Relaxed structures: CaMg2S3O12

In CaMg2S3O12, one Mg atom in 4 was replaced by Li or Bi. All runs used one cell of 36 atoms, in which the atoms and the lattice relaxed.

CaMg2S3O12 (P63/m), relaxed in PBE (VASP):
{"group": "P6_3/m", "cell": {"a": 8.54, "c": 7.413}, "sites": [["Ca", "2b", 0, 0, 0], ["Mg", "4f", "1/3", "2/3", 0.047], ["O", "6h", 0.0268, 0.1951, 0.25], ["O", "6h", 0.1322, 0.5164, 0.25], ["O", "12i", 0.1395, 0.6928, 0.585], ["S", "6h", 0.0334, 0.6678, 0.75]]}

Li substituting for Mg in CaMg2S3O12 (P63/m), 1 in 4, spin-polarized, relaxed in PBE (VASP):
{"group": "P3", "cell": {"a": 8.553, "c": 7.407}, "sites": [["Ca", "1a", 0, 0, 0.4975], ["Ca", "1a", 0, 0, 0.9971], ["Li", "1b", "1/3", "2/3", 0.5314], ["Mg", "1b", "1/3", "2/3", 0.944], ["Mg", "1c", "2/3", "1/3", 0.0475], ["Mg", "1c", "2/3", "1/3", 0.4529], ["O", "3d", 0.0278, 0.8321, 0.7478], ["O", "3d", 0.1207, 0.6067, 0.761], ["O", "3d", 0.1373, 0.443, 0.4162], ["O", "3d", 0.1414, 0.4484, 0.0864], ["O", "3d", 0.1961, 0.0291, 0.2461], ["O", "3d", 0.4413, 0.2899, 0.9151], ["O", "3d", 0.4472, 0.3046, 0.5861], ["O", "3d", 0.5164, 0.1322, 0.2484], ["S", "3d", 0.0338, 0.3652, 0.2509], ["S", "3d", 0.3664, 0.3292, 0.7519]]}
